Computed properties of Sr2Fe3O3S2 (Pbam)

The starting structure is a calculated one from the Open Quantum Materials Database.

How was it computed?
VASP relaxed the cell in PBEsol, with PBE PAW potentials (O, S, Fe, Sr_sv), a 520 eV cutoff, Gaussian smearing of 0.1 eV. A copy was also relaxed with the machine-learned potential PET-OMat-S.

Computing times, on virtual CPUs of a shared AMD EPYC server
Method | k-points | One run
PBEsol (VASP) | 5×3×9 | 9.8 min on 16 CPUs
r2SCAN (VASP) | 5×3×9 | 18 min on 16 CPUs
HSE06 (VASP) | 3×2×5 | 2.5 h on 16 CPUs
PET-OMat-S | n/a | under 1 s on 1 CPU
One run is the wall time to compute the 20-atom cell from scratch, at fixed geometry with those k-points, plus any analysis of its bands, orbitals and charges, which differs between methods.

The formation energy's elemental references include the S8 molecule. Bulk Sr2Fe3O3S2 was computed with parallel spins. At its relaxed geometry under PBEsol, one antiparallel start ends about 60 meV per magnetic atom higher, and no other order was tried.

What does the calculation predict?
Method | Formation energy (eV/atom) | Spin moment per atom (μB) | Volume per atom (Å³) | Bulk modulus (GPa)
PBEsol | −1.510 | 1.07 | 14.14 | n/a
PET-OMat-S | n/a | n/a | 15.94 | 79

It has no band gap in PBEsol, and the states at the Fermi level are mainly Fe d. PBEsol+DMFT in the program w2dynamics has no result, as it moved more charge than its fixed density allows.

What has been measured?
The measured ordered moment of Fe is 3.6 μB at 2 K (Guo et al., 2021; it includes the orbital moment), while PBEsol gives 3.20 μB.

What is known of its stability?
At 0 K, PET-OMat-S finds no imaginary vibration in a supercell of 40 atoms.

Where are the atoms?
The crystal is orthorhombic (Pbam). Its primitive cell in POSCAR format:
Sr2Fe3O3S2
1.0
7.1798 0 0
0 10.0456 0
0 0 3.9219
O S Fe Sr
6 4 6 4
Direct
0 0.5 0.5
0.5 0 0.5
0.2497 0.0898 0
0.7503 0.9102 0
0.7497 0.4102 0
0.2503 0.5898 0
0.0846 0.8466 0.5
0.9154 0.1534 0.5
0.5846 0.6534 0.5
0.4154 0.3466 0.5
0 0 0
0.5 0.5 0
0.2602 0.5695 0.5
0.7398 0.4305 0.5
0.7602 0.9305 0.5
0.2398 0.0695 0.5
0.0904 0.3399 0
0.9096 0.6601 0
0.5904 0.1601 0
0.4096 0.8399 0